Relaxed structures: TaRu3Ge2

A uniaxial stress strained TaRu3Ge2 along [001]. Positive strain is tensile. Indices refer to the conventional cell of the ordered crystal (P4/mmm). The atoms and the rest of the lattice relaxed, so that the only stress is the imposed one.

TaRu3Ge2 (P4/mmm), relaxed in PBEsol:
{"group": "P4/mmm", "cell": {"a": 2.992, "c": 9.453}, "sites": [["Ge", "2g", 0, 0, 0.3388], ["Ru", "1d", 0.5, 0.5, 0.5], ["Ru", "2h", 0.5, 0.5, 0.1859], ["Ta", "1a", 0, 0, 0]]}

TaRu3Ge2 (P4/mmm), relaxed in HSE06:
{"group": "P4/mmm", "cell": {"a": 2.993, "c": 9.458}, "sites": [["Ge", "2g", 0, 0, 0.339], ["Ru", "1d", 0.5, 0.5, 0.5], ["Ru", "2h", 0.5, 0.5, 0.1861], ["Ta", "1a", 0, 0, 0]]}

TaRu3Ge2 (P4/mmm), relaxed in HSEsol:
{"group": "P4/mmm", "cell": {"a": 2.972, "c": 9.4}, "sites": [["Ge", "2g", 0, 0, 0.3391], ["Ru", "1d", 0.5, 0.5, 0.5], ["Ru", "2h", 0.5, 0.5, 0.1864], ["Ta", "1a", 0, 0, 0]]}

TaRu3Ge2 (P4/mmm), -1.6% uniaxial strain along [001], relaxed in PBEsol:
{"group": "P4/mmm", "cell": {"a": 3.011, "c": 9.302}, "sites": [["Ge", "2g", 0, 0, 0.3382], ["Ru", "1d", 0.5, 0.5, 0.5], ["Ru", "2h", 0.5, 0.5, 0.1842], ["Ta", "1a", 0, 0, 0]]}

TaRu3Ge2 (P4/mmm), -1.6% uniaxial strain along [001], relaxed in r2SCAN:
{"group": "P4/mmm", "cell": {"a": 3.027, "c": 9.311}, "sites": [["Ge", "2g", 0, 0, 0.3382], ["Ru", "1d", 0.5, 0.5, 0.5], ["Ru", "2h", 0.5, 0.5, 0.184], ["Ta", "1a", 0, 0, 0]]}

TaRu3Ge2 (P4/mmm), -0.8% uniaxial strain along [001], relaxed in PBEsol:
{"group": "P4/mmm", "cell": {"a": 3.001, "c": 9.377}, "sites": [["Ge", "2g", 0, 0, 0.3385], ["Ru", "1d", 0.5, 0.5, 0.5], ["Ru", "2h", 0.5, 0.5, 0.1851], ["Ta", "1a", 0, 0, 0]]}

TaRu3Ge2 (P4/mmm), -0.8% uniaxial strain along [001], relaxed in r2SCAN:
{"group": "P4/mmm", "cell": {"a": 3.018, "c": 9.386}, "sites": [["Ge", "2g", 0, 0, 0.3383], ["Ru", "1d", 0.5, 0.5, 0.5], ["Ru", "2h", 0.5, 0.5, 0.1848], ["Ta", "1a", 0, 0, 0]]}

TaRu3Ge2 (P4/mmm), +0.8% uniaxial strain along [001], relaxed in PBEsol:
{"group": "P4/mmm", "cell": {"a": 2.983, "c": 9.529}, "sites": [["Ge", "2g", 0, 0, 0.339], ["Ru", "1d", 0.5, 0.5, 0.5], ["Ru", "2h", 0.5, 0.5, 0.1865], ["Ta", "1a", 0, 0, 0]]}

TaRu3Ge2 (P4/mmm), +0.8% uniaxial strain along [001], relaxed in r2SCAN:
{"group": "P4/mmm", "cell": {"a": 3.0, "c": 9.538}, "sites": [["Ge", "2g", 0, 0, 0.3388], ["Ru", "1d", 0.5, 0.5, 0.5], ["Ru", "2h", 0.5, 0.5, 0.1862], ["Ta", "1a", 0, 0, 0]]}

TaRu3Ge2 (P4/mmm), +1.6% uniaxial strain along [001], relaxed in PBEsol:
{"group": "P4/mmm", "cell": {"a": 2.976, "c": 9.604}, "sites": [["Ge", "2g", 0, 0, 0.3393], ["Ru", "1d", 0.5, 0.5, 0.5], ["Ru", "2h", 0.5, 0.5, 0.1869], ["Ta", "1a", 0, 0, 0]]}

TaRu3Ge2 (P4/mmm), +1.6% uniaxial strain along [001], relaxed in r2SCAN:
{"group": "P4/mmm", "cell": {"a": 2.991, "c": 9.613}, "sites": [["Ge", "2g", 0, 0, 0.339], ["Ru", "1d", 0.5, 0.5, 0.5], ["Ru", "2h", 0.5, 0.5, 0.187], ["Ta", "1a", 0, 0, 0]]}

TaRu3Ge2 (P4/mmm), +1.6% uniaxial strain along [001], relaxed in HSE06:
{"group": "P4/mmm", "cell": {"a": 2.977, "c": 9.61}, "sites": [["Ge", "2g", 0, 0, 0.3397], ["Ru", "1d", 0.5, 0.5, 0.5], ["Ru", "2h", 0.5, 0.5, 0.1873], ["Ta", "1a", 0, 0, 0]]}

TaRu3Ge2 (P4/mmm), +1.6% uniaxial strain along [001], relaxed in HSEsol:
{"group": "P4/mmm", "cell": {"a": 2.956, "c": 9.549}, "sites": [["Ge", "2g", 0, 0, 0.3399], ["Ru", "1d", 0.5, 0.5, 0.5], ["Ru", "2h", 0.5, 0.5, 0.1876], ["Ta", "1a", 0, 0, 0]]}

TaRu3Ge2 (P4/mmm), +1.6% uniaxial strain along [001], other dimensions held, relaxed in PBEsol:
{"group": "P4/mmm", "cell": {"a": 2.992, "c": 9.604}, "sites": [["Ge", "2g", 0, 0, 0.339], ["Ru", "1d", 0.5, 0.5, 0.5], ["Ru", "2h", 0.5, 0.5, 0.1866], ["Ta", "1a", 0, 0, 0]]}

TaRu3Ge2 (P4/mmm), +1.6% uniaxial strain along [001], other dimensions held, relaxed in r2SCAN:
{"group": "P4/mmm", "cell": {"a": 3.009, "c": 9.613}, "sites": [["Ge", "2g", 0, 0, 0.3388], ["Ru", "1d", 0.5, 0.5, 0.5], ["Ru", "2h", 0.5, 0.5, 0.1864], ["Ta", "1a", 0, 0, 0]]}
